Relaxed structures: SrTiO3

One point defect at a time was put into strained SrTiO3: O vacancy (site 1 of 2); Ti vacancy; Sr vacancy. The perfect cell has 30 atoms. Its lattice was held, and the atoms relaxed.

SrTiO3 (P4/mmm), under +1.5% of biaxial strain in the (001) plane, relaxed in PBEsol:
{"group": "P4/mmm", "cell": {"a": 3.954, "c": 3.856}, "sites": [["O", "1c", 0.5, 0.5, 0], ["O", "2e", 0, 0.5, 0.5], ["Sr", "1a", 0, 0, 0], ["Ti", "1d", 0.5, 0.5, 0.5]]}

A neutral O vacancy (site 1 of 2) in SrTiO3 (P4/mmm), under +1.5% of biaxial strain in the (001) plane, 30-atom cell, spin-polarized, relaxed in PBEsol:
{"group": "C2/m", "cell": {"a": 11.046, "b": 7.909, "c": 8.666, "beta": 107.13}, "sites": [["O", "2c", 0, 0, 0.5], ["O", "4e", 0.25, 0.25, 0], ["O", "4g", 0, 0.2601, 0], ["O", "4i", 0.1557, 0, 0.1687], ["O", "4i", 0.18, 0.5, 0.1721], ["O", "8j", 0.0818, 0.2717, 0.3369], ["O", "8j", 0.164, 0.2663, 0.6623], ["Sr", "4i", 0.0872, 0.5, 0.8436], ["Sr", "4i", 0.0873, 0, 0.846], ["Sr", "4i", 0.2492, 0, 0.5013], ["Ti", "4h", 0, 0.2404, 0.5], ["Ti", "8j", 0.1666, 0.2516, 0.1682]]}

A neutral Ti vacancy in SrTiO3 (P4/mmm), under +1.5% of biaxial strain in the (001) plane, 30-atom cell, spin-polarized, relaxed in PBEsol:
{"group": "C2/m", "cell": {"a": 11.046, "b": 7.909, "c": 8.666, "beta": 107.13}, "sites": [["O", "2a", 0, 0, 0], ["O", "2b", 0, 0.5, 0], ["O", "4h", 0, 0.2357, 0.5], ["O", "4i", 0.0778, 0, 0.3281], ["O", "4i", 0.0837, 0.5, 0.3253], ["O", "4i", 0.169, 0, 0.6657], ["O", "4i", 0.182, 0.5, 0.6772], ["O", "4i", 0.2487, 0, 0.9989], ["O", "8j", 0.1637, 0.251, 0.1634], ["Sr", "4f", 0.25, 0.25, 0.5], ["Sr", "8j", 0.0799, 0.2623, 0.8162], ["Ti", "2c", 0, 0, 0.5], ["Ti", "4i", 0.1649, 0.5, 0.171], ["Ti", "4i", 0.1659, 0, 0.1631]]}

A neutral Sr vacancy in SrTiO3 (P4/mmm), under +1.5% of biaxial strain in the (001) plane, 30-atom cell, spin-polarized, relaxed in PBEsol:
{"group": "C2/m", "cell": {"a": 11.046, "b": 7.909, "c": 8.666, "beta": 107.13}, "sites": [["O", "4f", 0.25, 0.25, 0.5], ["O", "4h", 0, 0.2536, 0.5], ["O", "4i", 0.0843, 0.5, 0.3349], ["O", "4i", 0.0849, 0, 0.3442], ["O", "4i", 0.2447, 0.5, 0.9996], ["O", "8j", 0.0848, 0.257, 0.8287], ["O", "8j", 0.1709, 0.2568, 0.1712], ["Sr", "2b", 0, 0.5, 0], ["Sr", "4i", 0.1662, 0, 0.6715], ["Sr", "4i", 0.1691, 0.5, 0.6661], ["Ti", "4e", 0.25, 0.25, 0], ["Ti", "8j", 0.0811, 0.2468, 0.3281]]}
